Relaxed structures: Sc2Ni12P7

One point defect at a time was put into Sc2Ni12P7: P vacancy (3-fold site); Sc vacancy (18-fold site); P-on-Sc antisite (15-fold site). The perfect cell has 42 atoms. Its lattice was held, and the atoms relaxed.

Sc2Ni12P7 (P-6), relaxed in r2SCAN+rVV10:
{"group": "P-6", "cell": {"a": 8.898, "c": 3.562}, "sites": [["Ni", "3j", 0.1788, 0.3908, 0], ["Ni", "3j", 0.3962, 0.294, 0], ["Ni", "3k", 0.1135, 0.5723, 0.5], ["Ni", "3k", 0.2821, 0.0496, 0.5], ["P", "1c", "1/3", "2/3", 0], ["P", "3j", 0.4515, 0.0791, 0], ["P", "3k", 0.0397, 0.7843, 0.5], ["Sc", "1a", 0, 0, 0], ["Sc", "1f", "2/3", "1/3", 0.5]]}

A neutral P vacancy (3-fold site) in Sc2Ni12P7 (P-6), 42-atom cell, relaxed in r2SCAN:
{"group": "P-6", "cell": {"a": 8.919, "c": 7.149}, "sites": [["Ni", "3j", 0.1045, 0.3939, 0], ["Ni", "3j", 0.4037, 0.2175, 0], ["Ni", "3k", 0.1061, 0.3936, 0.5], ["Ni", "3k", 0.3896, 0.2116, 0.5], ["Ni", "6l", 0.0492, 0.7698, 0.2492], ["Ni", "6l", 0.5339, 0.0991, 0.2625], ["P", "1f", "2/3", "1/3", 0.5], ["P", "3j", 0.0687, 0.6187, 0], ["P", "3k", 0.0788, 0.6247, 0.5], ["P", "6l", 0.259, 0.0432, 0.2464], ["Sc", "1a", 0, 0, 0], ["Sc", "1b", 0, 0, 0.5], ["Sc", "2h", "1/3", "2/3", 0.247]]}

A neutral P vacancy (3-fold site) in Sc2Ni12P7 (P-6), 42-atom cell, relaxed in PBEsol:
{"group": "P-6", "cell": {"a": 8.882, "c": 7.11}, "sites": [["Ni", "3j", 0.1048, 0.712, 0], ["Ni", "3j", 0.4084, 0.1893, 0], ["Ni", "3k", 0.1057, 0.7132, 0.5], ["Ni", "3k", 0.3884, 0.1774, 0.5], ["Ni", "6l", 0.0492, 0.2805, 0.2486], ["Ni", "6l", 0.5358, 0.4335, 0.2622], ["P", "1f", "2/3", "1/3", 0.5], ["P", "3j", 0.0679, 0.4506, 0], ["P", "3k", 0.0784, 0.4548, 0.5], ["P", "6l", 0.2588, 0.2155, 0.2459], ["Sc", "1a", 0, 0, 0], ["Sc", "1b", 0, 0, 0.5], ["Sc", "2h", "1/3", "2/3", 0.2471]]}

A neutral P vacancy (3-fold site) in Sc2Ni12P7 (P-6), 42-atom cell, relaxed in r2SCAN+rVV10:
{"group": "P-6", "cell": {"a": 8.898, "c": 7.125}, "sites": [["Ni", "3j", 0.1881, 0.4068, 0], ["Ni", "3j", 0.3935, 0.2891, 0], ["Ni", "3k", 0.1776, 0.3891, 0.5], ["Ni", "3k", 0.3933, 0.2876, 0.5], ["Ni", "6l", 0.1015, 0.5663, 0.2623], ["Ni", "6l", 0.2797, 0.0492, 0.2489], ["P", "1d", "1/3", "2/3", 0.5], ["P", "3j", 0.4502, 0.0684, 0], ["P", "3k", 0.4543, 0.0788, 0.5], ["P", "6l", 0.0434, 0.7843, 0.2462], ["Sc", "1a", 0, 0, 0], ["Sc", "1b", 0, 0, 0.5], ["Sc", "2i", "2/3", "1/3", 0.247]]}

A neutral Sc vacancy (18-fold site) in Sc2Ni12P7 (P-6), 42-atom cell, relaxed in r2SCAN:
{"group": "P-6", "cell": {"a": 8.919, "c": 7.149}, "sites": [["Ni", "3j", 0.1015, 0.3963, 0], ["Ni", "3j", 0.3898, 0.2125, 0], ["Ni", "3k", 0.1021, 0.3948, 0.5], ["Ni", "3k", 0.3904, 0.2126, 0.5], ["Ni", "6l", 0.0495, 0.7668, 0.2506], ["Ni", "6l", 0.5398, 0.1131, 0.2489], ["P", "1e", "2/3", "1/3", 0], ["P", "1f", "2/3", "1/3", 0.5], ["P", "3j", 0.08, 0.6287, 0], ["P", "3k", 0.0792, 0.6267, 0.5], ["P", "6l", 0.2532, 0.0394, 0.2484], ["Sc", "1b", 0, 0, 0.5], ["Sc", "2h", "1/3", "2/3", 0.2496]]}

A neutral Sc vacancy (18-fold site) in Sc2Ni12P7 (P-6), 42-atom cell, relaxed in PBEsol:
{"group": "P-6", "cell": {"a": 8.882, "c": 7.11}, "sites": [["Ni", "3j", 0.1021, 0.7067, 0], ["Ni", "3j", 0.3894, 0.1774, 0], ["Ni", "3k", 0.1029, 0.7094, 0.5], ["Ni", "3k", 0.3898, 0.1781, 0.5], ["Ni", "6l", 0.0494, 0.2836, 0.2507], ["Ni", "6l", 0.5398, 0.4267, 0.2492], ["P", "1e", "2/3", "1/3", 0], ["P", "1f", "2/3", "1/3", 0.5], ["P", "3j", 0.0793, 0.4524, 0], ["P", "3k", 0.0781, 0.4538, 0.5], ["P", "6l", 0.2519, 0.2129, 0.248], ["Sc", "1b", 0, 0, 0.5], ["Sc", "2h", "1/3", "2/3", 0.2498]]}

A neutral Sc vacancy (18-fold site) in Sc2Ni12P7 (P-6), 42-atom cell, relaxed in r2SCAN+rVV10:
{"group": "P-6", "cell": {"a": 8.898, "c": 7.125}, "sites": [["Ni", "3j", 0.1773, 0.3897, 0], ["Ni", "3j", 0.396, 0.2943, 0], ["Ni", "3k", 0.1779, 0.3903, 0.5], ["Ni", "3k", 0.3944, 0.2921, 0.5], ["Ni", "6l", 0.1129, 0.5732, 0.249], ["Ni", "6l", 0.2827, 0.0494, 0.2505], ["P", "1c", "1/3", "2/3", 0], ["P", "1d", "1/3", "2/3", 0.5], ["P", "3j", 0.4517, 0.0798, 0], ["P", "3k", 0.4529, 0.079, 0.5], ["P", "6l", 0.0392, 0.7867, 0.2481], ["Sc", "1b", 0, 0, 0.5], ["Sc", "2i", "2/3", "1/3", 0.2497]]}

A neutral P-on-Sc antisite (15-fold site) in Sc2Ni12P7 (P-6), 42-atom cell, relaxed in r2SCAN:
42
Lattice="0 0 7.149 8.9187 0 0 -4.4594 7.7239 0" pbc="T T T"
P -1.321 3.508 0.015
Sc 4.432 7.721 0.001
Ni 1.316 6.937 0.054
P 6.838 0.357 1.784
Ni 4.59 0.933 1.784
P 1.296 1.689 1.784
Ni -0.835 2.201 1.784
Ni 3.026 3.208 1.784
Ni 5.857 3.543 1.784
P 0.699 5.533 1.784
P 5.239 5.738 1.784
Ni 2.96 5.915 1.784
Ni -2.216 7.373 1.784
Ni 1.316 6.937 3.513
Ni 2.668 1.365 3.573
Ni 6.373 1.638 3.585
P 4.45 2.558 3.576
Ni 0.835 3.038 3.592
P -1.321 3.508 3.553
Ni 4.286 4.692 3.576
P 2.09 4.813 3.63
Ni -2.285 5.456 3.591
P -0.849 7.094 3.574
Sc 4.432 7.721 3.566
P 6.801 0.315 5.358
Ni 4.574 0.811 5.358
P 1.291 1.663 5.358
Ni -0.838 2.199 5.358
Ni 2.979 3.226 5.358
Ni 5.845 3.538 5.358
Sc -0.037 5.145 5.358
P 5.208 5.743 5.358
Ni 2.955 5.942 5.358
Ni -2.229 7.349 5.358
Ni 2.668 1.365 7.143
Ni 6.373 1.638 7.132
P 4.45 2.558 7.14
Ni 0.835 3.038 7.125
Ni 4.286 4.692 7.141
P 2.09 4.813 7.086
Ni -2.285 5.456 7.125
P -0.849 7.094 7.142

A neutral P-on-Sc antisite (15-fold site) in Sc2Ni12P7 (P-6), 42-atom cell, relaxed in PBEsol:
42
Lattice="0 0 7.1097 8.882 0 0 -4.441 7.6921 0" pbc="T T T"
P -1.325 3.503 0.023
Ni 1.336 6.902 0.03
P -0.824 7.069 -0.001
Sc 4.416 7.689 0.002
P 6.809 0.336 1.774
Ni 4.572 0.914 1.774
P 1.288 1.677 1.774
Ni -0.838 2.185 1.774
Ni 2.995 3.214 1.774
Ni 5.822 3.519 1.774
P 0.634 5.523 1.774
P 5.216 5.719 1.774
Ni 2.935 5.873 1.774
Ni -2.199 7.342 1.774
P -1.325 3.503 3.525
Ni 1.336 6.902 3.518
P -0.824 7.069 3.548
Sc 4.416 7.689 3.546
Ni 2.656 1.362 3.554
Ni 6.352 1.624 3.562
P 4.435 2.549 3.558
Ni 0.821 3.021 3.563
Ni 4.275 4.679 3.555
P 2.081 4.776 3.608
Ni -2.274 5.448 3.57
P 6.785 0.313 5.329
Ni 4.56 0.822 5.329
P 1.282 1.654 5.329
Ni -0.837 2.201 5.329
Ni 2.956 3.225 5.329
Ni 5.82 3.523 5.329
Sc -0.037 5.12 5.329
P 5.19 5.727 5.329
Ni 2.943 5.909 5.329
Ni -2.204 7.32 5.329
P 2.081 4.776 7.05
Ni 2.656 1.362 7.104
Ni 6.352 1.624 7.095
P 4.435 2.549 7.099
Ni 0.821 3.021 7.094
Ni 4.275 4.679 7.102
Ni -2.274 5.448 7.088

A neutral P-on-Sc antisite (15-fold site) in Sc2Ni12P7 (P-6), 42-atom cell, relaxed in r2SCAN+rVV10:
42
Lattice="0 0 7.125 8.8985 0 0 -4.4492 7.7063 0" pbc="T T T"
P -1.32 3.503 0.017
Sc 4.423 7.703 0.001
Ni 1.319 6.92 0.051
P 6.823 0.352 1.778
Ni 4.578 0.928 1.778
P 1.292 1.684 1.778
Ni -0.834 2.194 1.778
Ni 3.014 3.207 1.778
Ni 5.842 3.532 1.778
P 0.685 5.516 1.778
P 5.226 5.727 1.778
Ni 2.951 5.899 1.778
Ni -2.211 7.357 1.778
P -1.32 3.503 3.538
Ni 1.319 6.92 3.505
Ni 2.662 1.363 3.561
Ni 6.36 1.633 3.572
P 4.442 2.552 3.565
Ni 0.831 3.03 3.578
Ni 4.278 4.682 3.564
P 2.085 4.798 3.617
Ni -2.279 5.447 3.578
P -0.842 7.078 3.56
Sc 4.423 7.703 3.554
P 6.787 0.313 5.34
Ni 4.563 0.813 5.34
P 1.287 1.658 5.34
Ni -0.837 2.195 5.34
Ni 2.969 3.224 5.34
Ni 5.832 3.529 5.34
Sc -0.037 5.134 5.34
P 5.196 5.733 5.34
Ni 2.949 5.927 5.34
Ni -2.221 7.333 5.34
Ni 2.662 1.363 7.119
Ni 6.36 1.633 7.108
P 4.442 2.552 7.116
Ni 0.831 3.03 7.102
Ni 4.278 4.682 7.117
P 2.085 4.798 7.063
Ni -2.279 5.447 7.102
P -0.842 7.078 7.121
